Relaxed structures: LiRhO2

In LiRhO2, every Rh atom was replaced by Al, V or Co. Each began in the structure of LiRhO2, and the atoms and the lattice relaxed within its symmetry.

LiRhO2 (R-3m), relaxed in vdW-DF-C09 (SIESTA):
{"group": "R-3m", "cell": {"a": 3.055, "c": 13.955}, "sites": [["Li", "3b", 0, 0, 0.5], ["O", "6c", 0, 0, 0.2566], ["Rh", "3a", 0, 0, 0]]}

LiAlO2 (R-3m), relaxed in vdW-DF-C09 (SIESTA):
{"group": "R-3m", "cell": {"a": 2.823, "c": 14.301}, "sites": [["Al", "3a", 0, 0, 0], ["Li", "3b", 0, 0, 0.5], ["O", "6c", 0, 0, 0.2608]]}

LiVO2 (R-3m), relaxed in PBEsol (VASP):
{"group": "R-3m", "cell": {"a": 2.765, "c": 14.879}, "sites": [["Li", "3b", 0, 0, 0.5], ["O", "6c", 0, 0, 0.2531], ["V", "3a", 0, 0, 0]]}

LiVO2 (R-3m), relaxed in vdW-DF-C09 (SIESTA):
{"group": "R-3m", "cell": {"a": 2.774, "c": 14.901}, "sites": [["Li", "3b", 0, 0, 0.5], ["O", "6c", 0, 0, 0.2529], ["V", "3a", 0, 0, 0]]}

LiCoO2 (R-3m), relaxed in vdW-DF-C09 (SIESTA):
{"group": "R-3m", "cell": {"a": 2.827, "c": 13.846}, "sites": [["Co", "3a", 0, 0, 0], ["Li", "3b", 0, 0, 0.5], ["O", "6c", 0, 0, 0.2604]]}

LiAlO2 (R-3m), held on the lattice of LiRhO2, relaxed in PBEsol (VASP):
{"group": "R-3m", "cell": {"a": 3.047, "c": 13.894}, "sites": [["Al", "3a", 0, 0, 0], ["Li", "3b", 0, 0, 0.5], ["O", "6c", 0, 0, 0.2634]]}

LiAlO2 (R-3m), held on the lattice of LiRhO2, relaxed in vdW-DF-C09 (SIESTA):
{"group": "R-3m", "cell": {"a": 3.055, "c": 13.956}, "sites": [["Al", "3a", 0, 0, 0], ["Li", "3b", 0, 0, 0.5], ["O", "6c", 0, 0, 0.2626]]}
